Relaxed structures: TaNiB

Films of TaNiB with (001) faces were cut to different thicknesses. Each has the bulk's composition, and bare surfaces. The in-plane lattice was held at the bulk's, and all atoms relaxed.

TaNiB (Cmcm), relaxed in SG4 (VASP):
{"group": "Cmcm", "cell": {"a": 3.254, "b": 13.192, "c": 3.047}, "sites": [["B", "4c", 0, 0.4645, 0.75], ["Ni", "4c", 0, 0.2958, 0.75], ["Ta", "4c", 0, 0.0988, 0.75]]}

TaNiB (Cmcm), relaxed in WC (SIESTA):
{"group": "Cmcm", "cell": {"a": 3.253, "b": 13.207, "c": 3.056}, "sites": [["B", "4c", 0, 0.4642, 0.75], ["Ni", "4c", 0, 0.2957, 0.75], ["Ta", "4c", 0, 0.0987, 0.75]]}

The (001) surface of TaNiB (Cmcm), 4.6 Å film, relaxed in r2SCAN (VASP):
9
Lattice="6.8119 -0.0006 0 -0.7838 3.1729 0 0 0 16.047" pbc="T T F"
Ta 1.192 0.295 6.546
B 6.014 1.486 6.535
Ni 3.818 0.943 6.66
B 0.113 1.711 8.023
Ni 2.184 2.223 8.023
Ta 4.773 2.862 8.023
Ni 3.818 0.943 9.387
Ta 1.192 0.295 9.501
B 6.014 1.486 9.512

The (001) surface of TaNiB (Cmcm), 4.6 Å film, relaxed in PBEsol (VASP):
9
Lattice="6.7849 0 0 -0.7804 3.1593 0 0 0 16.047" pbc="T T F"
Ta 1.194 0.295 6.549
B 5.982 1.478 6.538
Ni 3.808 0.941 6.657
B 0.108 1.703 8.023
Ni 2.177 2.214 8.023
Ta 4.751 2.85 8.023
Ni 3.808 0.941 9.39
Ta 1.194 0.295 9.498
B 5.982 1.478 9.509

The (001) surface of TaNiB (Cmcm), 4.6 Å film, relaxed in SG4 (VASP):
9
Lattice="6.7942 0.0022 0 -0.7804 3.1594 0 0 0 16.047" pbc="T T F"
Ta 1.193 0.295 6.548
B 5.99 1.48 6.54
Ni 3.816 0.943 6.649
B 0.108 1.703 8.023
Ni 2.182 2.215 8.023
Ta 4.761 2.852 8.023
Ni 3.816 0.943 9.398
Ta 1.193 0.295 9.499
B 5.99 1.48 9.507

The (001) surface of TaNiB (Cmcm), 4.6 Å film, relaxed in WC (SIESTA):
9
Lattice="6.8008 0.0048 0 -0.78 3.1576 0 0 0 16.047" pbc="T T F"
B 5.992 1.48 6.522
Ta 1.196 0.296 6.55
Ni 3.816 0.943 6.652
B 0.112 1.703 8.023
Ni 2.192 2.217 8.023
Ta 4.769 2.853 8.023
Ni 3.816 0.943 9.395
Ta 1.196 0.296 9.497
B 5.992 1.48 9.525

The (001) surface of TaNiB (Cmcm), 6.1 Å film, relaxed in r2SCAN (VASP):
12
Lattice="6.8119 -0.0006 0 -0.7838 3.1729 0 0 0 17.5705" pbc="T T F"
B 6.038 1.491 6.515
Ta 1.204 0.297 6.553
Ni 3.848 0.951 6.636
Ta 4.776 2.863 7.943
Ni 2.201 2.227 7.951
B 0.096 1.707 8.051
B 5.932 1.465 9.519
Ta 1.252 0.309 9.628
Ni 3.827 0.945 9.619
Ni 2.18 2.222 10.934
Ta 4.824 2.875 11.018
B -0.01 1.681 11.055

The (001) surface of TaNiB (Cmcm), 6.1 Å film, relaxed in PBEsol (VASP):
12
Lattice="6.7849 0 0 -0.7804 3.1593 0 0 0 17.5705" pbc="T T F"
B 6.002 1.483 6.523
Ta 1.2 0.296 6.554
Ni 3.836 0.948 6.638
B 0.092 1.699 8.046
Ni 2.194 2.218 7.958
Ta 4.752 2.85 7.957
B 5.913 1.461 9.524
Ta 1.253 0.309 9.614
Ni 3.811 0.941 9.612
Ni 2.168 2.212 10.933
B 0.003 1.677 11.048
Ta 4.805 2.863 11.017

The (001) surface of TaNiB (Cmcm), 6.1 Å film, relaxed in SG4 (VASP):
12
Lattice="6.7942 0.0022 0 -0.7804 3.1594 0 0 0 17.5705" pbc="T T F"
B 6.011 1.485 6.524
Ta 1.2 0.296 6.553
Ni 3.843 0.949 6.629
B 0.093 1.699 8.046
Ni 2.198 2.219 7.961
Ta 4.762 2.852 7.957
B 5.921 1.463 9.525
Ta 1.252 0.309 9.613
Ni 3.815 0.943 9.609
Ni 2.171 2.212 10.942
B 0.003 1.677 11.046
Ta 4.814 2.865 11.018

The (001) surface of TaNiB (Cmcm), 6.1 Å film, relaxed in WC (SIESTA):
12
Lattice="6.8008 0.0048 0 -0.78 3.1576 0 0 0 17.5705" pbc="T T F"
B 6.024 1.488 6.504
Ta 1.211 0.299 6.559
Ni 3.837 0.948 6.645
Ta 4.774 2.854 7.947
B 0.103 1.701 8.049
Ni 2.205 2.22 7.979
B 5.918 1.462 9.522
Ta 1.247 0.308 9.623
Ni 3.815 0.942 9.591
Ni 2.184 2.215 10.926
Ta 4.81 2.863 11.012
B -0.003 1.674 11.066

The (001) surface of TaNiB (Cmcm), 7.6 Å film, relaxed in r2SCAN (VASP):
15
Lattice="6.8119 -0.0006 0 -0.7838 3.1729 0 0 0 19.094" pbc="T T F"
Ta 1.186 0.293 6.54
B 6.015 1.486 6.522
Ni 3.834 0.947 6.632
B 0.084 1.704 8.037
Ni 2.2 2.227 7.962
Ta 4.769 2.861 7.953
Ta 1.269 0.314 9.547
Ni 3.799 0.938 9.547
B 5.957 1.471 9.547
B 0.084 1.704 11.057
Ni 2.2 2.227 11.132
Ta 4.769 2.861 11.141
Ni 3.834 0.947 12.462
Ta 1.186 0.293 12.554
B 6.015 1.486 12.572

The (001) surface of TaNiB (Cmcm), 7.6 Å film, relaxed in PBEsol (VASP):
15
Lattice="6.7849 0 0 -0.7804 3.1593 0 0 0 19.094" pbc="T T F"
Ta 1.189 0.294 6.546
B 5.985 1.478 6.53
Ni 3.821 0.944 6.636
B 0.082 1.696 8.037
Ni 2.193 2.218 7.974
Ta 4.747 2.849 7.964
Ta 1.266 0.313 9.547
Ni 3.785 0.935 9.547
B 5.932 1.465 9.547
B 0.082 1.696 11.057
Ni 2.193 2.218 11.12
Ta 4.747 2.849 11.13
Ta 1.189 0.294 12.548
Ni 3.821 0.944 12.458
B 5.985 1.478 12.564

The (001) surface of TaNiB (Cmcm), 7.6 Å film, relaxed in SG4 (VASP):
15
Lattice="6.7942 0.0022 0 -0.7804 3.1594 0 0 0 19.094" pbc="T T F"
Ta 1.188 0.293 6.545
B 5.993 1.48 6.531
Ni 3.829 0.946 6.627
B 0.082 1.696 8.036
Ni 2.198 2.219 7.976
Ta 4.757 2.851 7.965
Ta 1.265 0.312 9.547
Ni 3.79 0.936 9.547
B 5.94 1.467 9.547
B 0.082 1.696 11.057
Ni 2.198 2.219 11.118
Ta 4.757 2.851 11.129
Ta 1.188 0.293 12.549
Ni 3.829 0.946 12.467
B 5.993 1.48 12.563

The (001) surface of TaNiB (Cmcm), 7.6 Å film, relaxed in WC (SIESTA):
15
Lattice="6.8008 0.0048 0 -0.78 3.1576 0 0 0 19.094" pbc="T T F"
Ta 1.194 0.295 6.546
B 5.999 1.482 6.511
Ni 3.824 0.945 6.639
B 0.088 1.697 8.035
Ni 2.204 2.22 7.988
Ta 4.764 2.852 7.958
Ta 1.265 0.312 9.547
Ni 3.795 0.937 9.547
B 5.939 1.467 9.547
B 0.088 1.697 11.059
Ni 2.204 2.22 11.106
Ta 4.764 2.852 11.136
Ta 1.194 0.295 12.548
Ni 3.824 0.945 12.455
B 5.999 1.482 12.583

The (001) surface of TaNiB (Cmcm), 9.1 Å film, relaxed in r2SCAN (VASP):
18
Lattice="6.8119 -0.0006 0 -0.7838 3.1729 0 0 0 20.6174" pbc="T T F"
Ta 1.205 0.298 6.542
B 6.033 1.49 6.52
Ni 3.841 0.949 6.608
Ni 2.211 2.229 7.947
Ta 4.773 2.862 7.926
B 0.095 1.707 8.041
B 5.967 1.474 9.536
Ta 1.27 0.314 9.553
Ni 3.809 0.941 9.569
Ni 2.219 2.231 11.049
B 0.061 1.698 11.081
Ta 4.758 2.859 11.064
B 5.933 1.466 12.576
Ta 1.255 0.31 12.691
Ni 3.817 0.943 12.671
Ni 2.187 2.224 14.01
B -0.005 1.682 14.097
Ta 4.823 2.875 14.075

The (001) surface of TaNiB (Cmcm), 9.1 Å film, relaxed in PBEsol (VASP):
18
Lattice="6.7849 0 0 -0.7804 3.1593 0 0 0 20.6174" pbc="T T F"
B 5.999 1.482 6.531
Ta 1.204 0.297 6.55
Ni 3.827 0.945 6.617
Ta 4.75 2.85 7.943
B 0.091 1.699 8.042
Ni 2.203 2.22 7.964
B 5.942 1.468 9.54
Ta 1.266 0.313 9.553
Ni 3.794 0.937 9.568
Ni 2.211 2.222 11.049
B 0.062 1.691 11.077
Ta 4.739 2.847 11.065
B 5.913 1.461 12.575
Ta 1.254 0.31 12.674
Ni 3.801 0.939 12.653
Ni 2.177 2.214 14.001
B 0.005 1.677 14.086
Ta 4.801 2.862 14.067

The (001) surface of TaNiB (Cmcm), 9.1 Å film, relaxed in SG4 (VASP):
18
Lattice="6.7942 0.0022 0 -0.7804 3.1594 0 0 0 20.6174" pbc="T T F"
Ta 1.203 0.297 6.549
B 6.007 1.484 6.532
Ni 3.834 0.947 6.609
Ta 4.761 2.852 7.945
B 0.092 1.699 8.042
Ni 2.207 2.221 7.965
B 5.951 1.47 9.54
Ta 1.265 0.313 9.553
Ni 3.799 0.939 9.567
B 0.063 1.692 11.077
Ni 2.214 2.223 11.051
Ta 4.749 2.849 11.065
B 5.922 1.463 12.575
Ta 1.253 0.31 12.673
Ni 3.807 0.94 12.652
Ni 2.179 2.214 14.009
B 0.006 1.678 14.085
Ta 4.81 2.864 14.069

The (001) surface of TaNiB (Cmcm), 9.1 Å film, relaxed in WC (SIESTA):
18
Lattice="6.8008 0.0048 0 -0.78 3.1576 0 0 0 20.6174" pbc="T T F"
Ta 1.208 0.298 6.549
B 6.017 1.486 6.509
Ni 3.83 0.946 6.622
Ta 4.77 2.853 7.938
B 0.1 1.7 8.039
Ni 2.216 2.223 7.977
B 5.951 1.47 9.537
Ta 1.267 0.313 9.553
Ni 3.802 0.939 9.564
B 0.069 1.692 11.08
Ni 2.218 2.223 11.054
Ta 4.754 2.849 11.064
Ni 3.805 0.94 12.64
B 5.92 1.462 12.578
Ta 1.251 0.309 12.679
Ni 2.191 2.216 13.995
B 0.003 1.676 14.109
Ta 4.812 2.864 14.068
